Computed properties of Sb2GaAlN4 (P3m1)

Sb2GaAlN4 was built from In2GaAlN4 (P3m1; itself made from InN by substitution) by rearranging the Ga and In atoms into a pattern of space group P3m1, then replacing In by Sb.

How was it computed?
The geometry is from PBEsol (VASP, 520 eV cutoff) under symmetry constraints. Values from the machine-learned potential MACE-MPA-0 follow a separate relaxation.

Computing times, on virtual CPUs of a shared server
Method | k-points | One run
PBEsol (VASP) | 10×10×2 | 4.3 min on 2 CPUs
MACE-MPA-0 | n/a | under 1 s on 1 CPU
One run is the wall time to compute the 16-atom cell from scratch, at fixed geometry with those k-points, plus any analysis of its bands, orbitals and charges, which differs between methods.

A machine-learned potential finds that this structure, once disturbed, distorts and gains at least 83 meV per atom. The density of states is a broadened average over interpolated bands, and can be 20% or more from the value at the Fermi level itself.

Where are the atoms?
The crystal is trigonal, P3m1 (No. 156), with a = 3.206 Å, c = 25.702 Å. Its sites are N 1c (2/3, 1/3, 0.2748), 1c (2/3, 1/3, 0.7422), 1b (1/3, 2/3, 0.4481), 1b (1/3, 2/3, 0.8904), 1c (2/3, 1/3, 0.0123), 1c (2/3, 1/3, 0.5477), 1b (1/3, 2/3, 0.1849), 1b (1/3, 2/3, 0.6479); Al 1b (1/3, 2/3, 0.2648), 1b (1/3, 2/3, 0.7230); Ga 1b (1/3, 2/3, 0.5253), 1c (2/3, 1/3, 0.6253); Sb 1b (1/3, 2/3, 0.9722), 1c (2/3, 1/3, 0.4020), 1c (2/3, 1/3, 0.8365), 1c (2/3, 1/3, 0.1425).

What does the calculation predict?
Property | PBEsol | MACE-MPA-0
Formation energy (eV/atom) | −0.128 | −0.097
Volume per atom (Å³) | 14.30 | 15.38
Density of states within 0.4 eV of E_F (states/eV per atom) | 0.23 | n/a

It has no band gap in PBEsol.

What is known of its stability?
At 0 K, MACE-MPA-0 finds it unstable, with imaginary vibration at the zone centre (down to 60i cm⁻¹).